Magnetic moments of Ba5Ta2V2O15 (P-3m1)

The starting structure is that of Ba5Ta4O15 (P-3m1), with the Ta on one of its sites replaced by V.

Method
VASP relaxed the atoms and the lattice in PBE+U, with PBE PAW potentials (O, V_pv, Ba_sv_GW, Ta_pv), a 520 eV cutoff, Gaussian smearing of 0.05 eV, U = 3.25 eV on V d and 5×5×2 k-points along the computed cell's own vectors. r2SCAN was run once at that geometry, with no U, from the same starting spins. The spins are collinear and spin–orbit coupling is left out, so no moment has an orbital part. An atom's moment is the part within a sphere round it, so the atoms' moments needn't add up to the cell's.

Computing times, on virtual CPUs of a shared Intel Xeon server
Method | k-points | Work | Runs | Total CPU time
PBE+U (VASP) | 5×5×2 | 1 cell of 24 atoms, relaxed | 3 | 90 min
r2SCAN (VASP) | 5×5×2 | 1 cell of 24 atoms, fixed geometry | 1 | 64 min
A total includes any relaxation, mostly from another method's geometry, and further runs for band edges, spin states, other properties or references, whose cells and meshes can differ.

A machine-learned potential finds that the relaxed structure, once disturbed, distorts and gains about 24 meV per atom or more. The PBE+U formation energy is against the pure elements, each relaxed by the same method but with no U on V. It includes the fitted corrections of Wang et al. (2021) that the Materials Project uses: −0.687 eV for each O and −1.700 eV for each V. In a test on known compounds, such values lay typically 0.05 eV per atom from measured enthalpies, and over 0.18 in one case of ten. It doesn't show whether the crystal is stable against other compounds.

Structure
The crystal is trigonal (P-3m1). Its 24-atom cell in POSCAR format:
Ba5Ta2V2O15
1.0
5.7411 0 0
-2.8706 4.972 0
0 0 11.8315
O V Ba Ta
15 2 5 2
Direct
0.3296 0.1648 0.3838
0.8253 0.6507 0.8143
0.8352 0.1648 0.3838
0.8253 0.1747 0.8143
0.1648 0.3296 0.6162
0.5 0.5 0
0 0.5 0
0.8352 0.6704 0.3838
0.5 0 0
0.6507 0.8253 0.1857
0.3493 0.1747 0.8143
0.1747 0.8253 0.1857
0.1747 0.3493 0.1857
0.1648 0.8352 0.6162
0.6704 0.8352 0.6162
0.6667 0.3333 0.8973
0.3333 0.6667 0.1027
0.3333 0.6667 0.8011
0 0 0
0.6667 0.3333 0.5705
0.3333 0.6667 0.4295
0.6667 0.3333 0.1989
0 0 0.6902
0 0 0.3098

Spin moments in μB, in the same order of atoms:
PBE+U: 0.00 0.00 0.00 0.00 0.00 0.00 0.00 0.00 0.00 0.00 0.00 0.00 0.00 0.00 0.00 0.00 0.00 0.00 0.00 0.00 0.00 0.00 0.00 0.00
r2SCAN: 0.00 0.00 0.00 0.00 0.00 0.00 0.00 0.00 0.00 0.00 0.00 0.00 0.00 0.00 0.00 0.00 0.00 0.00 0.00 0.00 0.00 0.00 0.00 0.00

Results
Property | Method and value
Net spin moment of the 24-atom cell | PBE+U gives 0.00 μB, r2SCAN gives 0.01 μB
Formation energy | PBE+U gives −3.121 eV/atom
Volume | PBE+U gives 14.07 Å³ per atom

In PBE+U the state given has no atom with a moment of 0.1 μB or more, and a gap at the computed k-points. Its spins started with sizes of 3 μB on V. The crystal was first relaxed from a start with parallel spins, and one other pattern of signs was then tried at that geometry. That ended with much the same moments as the first. An order that wasn't tried may lie lower. The relaxation kept the symmetry of the atoms and their starting spins. Any distortions of under 0.02 Å were then averaged out.